Relaxed structures: SnGeSeS3

In SnGeSeS3, every Sn atom was replaced by Si, Zr or Pb. Each began in the structure of SnGeSeS3, and the atoms and the lattice relaxed within its symmetry.

PbGeSeS3 (P1), held on the lattice of SnGeSeS3, relaxed in PBEsol (GPAW):
6
Lattice="-3.6357 -1.3387 -4.8789 -3.6478 5.1793 -0.0242 6.2288 0.0002 -0.0002" pbc="T T T"
S -4.401 0.713 -4.465
Pb -0.537 0.288 -3.675
Se -1.433 2.648 -2.937
S 1.629 4.012 -1.671
S 2.105 0.301 -0.698
Ge 0.004 0.01 -0.025
